Crystal record: InGaB2N4 (P-42m)

This crystal was built from InGaAl2N4 (P-42m; itself made from GaAl3N4 by substitution) by replacing Al by B.

Method
We optimised the atoms and lattice with plane-wave PBE in VASP, keeping the symmetry. We then ran G0W0@PBE (VASP) on the result. For comparison we relaxed it with the machine-learned potential PET-OMAD-S+D3(BJ).

The G0W0@PBE gap is rough, as its k-mesh is coarse.

Structure
data_InGaB2N4
_symmetry_space_group_name_H-M 'P-42m'
_symmetry_Int_Tables_number 111
_cell_length_a 4.1
_cell_length_b 4.1
_cell_length_c 4.475
_cell_angle_alpha 90
_cell_angle_beta 90
_cell_angle_gamma 90
loop_
_atom_site_label
_atom_site_fract_x
_atom_site_fract_y
_atom_site_fract_z
N1 0.2397 0.2397 0.3154
B1 0 0.5 0.5
Ga1 0 0 0
In1 0.5 0.5 0

In has 4 N at 2.07 Å; Ga has 4 N at 1.98 Å; B has 4 N at 1.67 Å.

Stability
At 0 K, PBE finds no imaginary vibration at the zone centre.

Properties
Property | Method and value
Band gap (eV) | PBE gives 1.76, G0W0@PBE gives 2.73
Formation energy (eV/atom) | PBE gives −0.161, PET-OMAD-S+D3(BJ) gives −0.406
Volume per atom (Å³) | PBE gives 9.40, PET-OMAD-S+D3(BJ) gives 9.03
Mean static permittivity | PBE gives 14.7
Bulk modulus (GPa) | PBE gives 222, PET-OMAD-S+D3(BJ) gives 240
Harmonic-mean electron mass (m_e) | PBE gives 0.262

In PBE the gap is direct; the valence edge is mainly N p.

Computing times, on virtual CPUs of a shared server
Method | k-points | One run
PBE (VASP) | 5×5×5 | 30 s on 1 CPU
r2SCAN (VASP) | 5×5×5 | 84 s on 1 CPU
HSEsol (VASP) | 3×3×3 | 3.3 min on 1 CPU
G0W0@PBE (VASP) | 2×2×2 | 4.7 min on 2 CPUs
PET-OMAD-S+D3(BJ) | n/a | under 1 s on 1 CPU
One run is the wall time to compute the 8-atom cell from scratch, at fixed geometry with those k-points, plus any analysis of its bands, orbitals and charges, which differs between methods.